Relaxed structures: Ba2TiVS6

In Ba2TiVS6, every Ti atom was replaced by Cr or Ge. Each began in the structure of Ba2TiVS6, and the atoms and the lattice relaxed within its symmetry.

Ba2CrVS6 (P-3m1), held on the lattice of Ba2TiVS6, spin-polarized, relaxed in PBEsol (GPAW):
{"group": "P-3m1", "cell": {"a": 6.661, "c": 5.574}, "sites": [["Ba", "2d", "1/3", "2/3", 0.7493], ["Cr", "1b", 0, 0, 0.5], ["S", "6i", 0.1637, 0.3273, 0.2512], ["V", "1a", 0, 0, 0]]}
